Relaxed structures: C10O10Tc2

In C10O10Tc2, every Tc atom was replaced by Mn or Re. Each began in the structure of C10O10Tc2, and the atoms and the lattice relaxed within its symmetry.

C10O10Tc2 (C2/c), relaxed in r2SCAN+rVV10:
{"group": "C2/c", "cell": {"a": 17.365, "b": 6.809, "c": 14.192, "beta": 125.91}, "sites": [["C", "8f", 0.0239, 0.1345, 0.1188], ["C", "8f", 0.0562, 0.2577, 0.7016], ["C", "8f", 0.1318, 0.266, 0.3533], ["C", "8f", 0.1465, 0.1094, 0.9278], ["C", "8f", 0.2146, 0.0075, 0.7858], ["O", "8f", 0.0208, 0.2065, 0.471], ["O", "8f", 0.0315, 0.4112, 0.6629], ["O", "8f", 0.1553, 0.409, 0.4053], ["O", "8f", 0.1709, 0.1692, 0.0166], ["O", "8f", 0.218, 0.4824, 0.211], ["Tc", "8f", 0.0984, 0.0072, 0.274]]}

C10O10Tc2 (C2/c), relaxed in rVV10:
{"group": "C2/c", "cell": {"a": 17.587, "b": 6.882, "c": 14.331, "beta": 126.09}, "sites": [["C", "8f", 0.0285, 0.1406, 0.1214], ["C", "8f", 0.0587, 0.2521, 0.7045], ["C", "8f", 0.1306, 0.2721, 0.3559], ["C", "8f", 0.1474, 0.1031, 0.9312], ["C", "8f", 0.2181, 0.0002, 0.793], ["O", "8f", 0.0137, 0.2133, 0.4684], ["O", "8f", 0.0349, 0.4056, 0.6661], ["O", "8f", 0.1522, 0.4152, 0.4076], ["O", "8f", 0.1725, 0.1623, 0.0204], ["O", "8f", 0.2136, 0.4909, 0.2013], ["Tc", "8f", 0.1001, 0.0133, 0.2772]]}

C10O10Mn2 (C2/c), relaxed in r2SCAN+rVV10:
{"group": "C2/c", "cell": {"a": 16.998, "b": 6.676, "c": 13.88, "beta": 126.77}, "sites": [["C", "8f", 0.0247, 0.127, 0.1262], ["C", "8f", 0.0577, 0.2442, 0.7053], ["C", "8f", 0.1287, 0.2495, 0.3498], ["C", "8f", 0.1432, 0.1042, 0.9205], ["C", "8f", 0.2074, 0.0069, 0.7865], ["Mn", "8f", 0.0967, 0.0059, 0.2742], ["O", "8f", 0.0196, 0.2018, 0.4664], ["O", "8f", 0.0347, 0.4013, 0.6652], ["O", "8f", 0.1541, 0.3956, 0.4035], ["O", "8f", 0.1707, 0.1663, 0.0126], ["O", "8f", 0.223, 0.4843, 0.209]]}

C10O10Mn2 (C2/c), relaxed in rVV10:
{"group": "C2/c", "cell": {"a": 17.224, "b": 6.758, "c": 14.043, "beta": 126.86}, "sites": [["C", "8f", 0.0275, 0.1311, 0.1275], ["C", "8f", 0.0592, 0.2409, 0.7065], ["C", "8f", 0.1282, 0.2536, 0.3509], ["C", "8f", 0.1441, 0.1008, 0.9224], ["C", "8f", 0.2098, 0.0028, 0.7902], ["Mn", "8f", 0.0979, 0.0095, 0.2758], ["O", "8f", 0.0152, 0.2066, 0.4645], ["O", "8f", 0.0369, 0.3976, 0.6664], ["O", "8f", 0.1521, 0.4, 0.4038], ["O", "8f", 0.172, 0.1626, 0.0145], ["O", "8f", 0.2204, 0.4888, 0.2041]]}

C10O10Re2 (C2/c), relaxed in r2SCAN+rVV10:
{"group": "C2/c", "cell": {"a": 17.32, "b": 6.791, "c": 14.164, "beta": 125.57}, "sites": [["C", "8f", 0.0251, 0.1351, 0.1188], ["C", "8f", 0.0568, 0.2591, 0.7016], ["C", "8f", 0.1327, 0.2667, 0.3531], ["C", "8f", 0.1465, 0.1098, 0.9274], ["C", "8f", 0.2155, 0.0086, 0.7855], ["O", "8f", 0.0202, 0.2076, 0.4708], ["O", "8f", 0.031, 0.4127, 0.6629], ["O", "8f", 0.1556, 0.4104, 0.405], ["O", "8f", 0.1698, 0.1698, 0.0158], ["O", "8f", 0.2165, 0.4807, 0.2109], ["Re", "8f", 0.0991, 0.007, 0.2738]]}

C10O10Re2 (C2/c), relaxed in rVV10:
{"group": "C2/c", "cell": {"a": 17.54, "b": 6.864, "c": 14.303, "beta": 125.85}, "sites": [["C", "8f", 0.0259, 0.1366, 0.1186], ["C", "8f", 0.0574, 0.2586, 0.7015], ["C", "8f", 0.1326, 0.2679, 0.3535], ["C", "8f", 0.1476, 0.1091, 0.9286], ["C", "8f", 0.2166, 0.0076, 0.7866], ["O", "8f", 0.0191, 0.21, 0.4709], ["O", "8f", 0.0321, 0.4121, 0.6626], ["O", "8f", 0.1544, 0.4121, 0.4048], ["O", "8f", 0.1713, 0.1687, 0.0174], ["O", "8f", 0.2158, 0.4819, 0.2098], ["Re", "8f", 0.0998, 0.0078, 0.2742]]}

C10O10Mn2 (C2/c), held on the lattice of C10O10Tc2, relaxed in r2SCAN+rVV10:
{"group": "C2/c", "cell": {"a": 17.341, "b": 6.807, "c": 14.173, "beta": 125.65}, "sites": [["C", "8f", 0.0258, 0.1225, 0.1289], ["C", "8f", 0.0573, 0.2413, 0.7049], ["C", "8f", 0.1247, 0.244, 0.3444], ["C", "8f", 0.1399, 0.1053, 0.9142], ["C", "8f", 0.2024, 0.0082, 0.7829], ["Mn", "8f", 0.0944, 0.0038, 0.2721], ["O", "8f", 0.0158, 0.196, 0.4604], ["O", "8f", 0.0361, 0.3951, 0.6654], ["O", "8f", 0.149, 0.3886, 0.395], ["O", "8f", 0.1679, 0.1678, 0.0037], ["O", "8f", 0.2296, 0.4835, 0.2127]]}

C10O10Mn2 (C2/c), held on the lattice of C10O10Tc2, relaxed in rVV10:
{"group": "C2/c", "cell": {"a": 17.588, "b": 6.88, "c": 14.324, "beta": 126.05}, "sites": [["C", "8f", 0.0311, 0.1308, 0.1319], ["C", "8f", 0.0605, 0.2337, 0.7086], ["C", "8f", 0.1237, 0.2531, 0.3485], ["C", "8f", 0.1411, 0.0975, 0.9188], ["C", "8f", 0.2072, 0.0027, 0.2928], ["Mn", "8f", 0.0967, 0.0123, 0.2763], ["O", "8f", 0.0077, 0.2039, 0.4575], ["O", "8f", 0.0403, 0.3876, 0.6694], ["O", "8f", 0.1459, 0.3979, 0.3987], ["O", "8f", 0.1693, 0.1602, 0.0085], ["O", "8f", 0.2234, 0.4967, 0.1991]]}
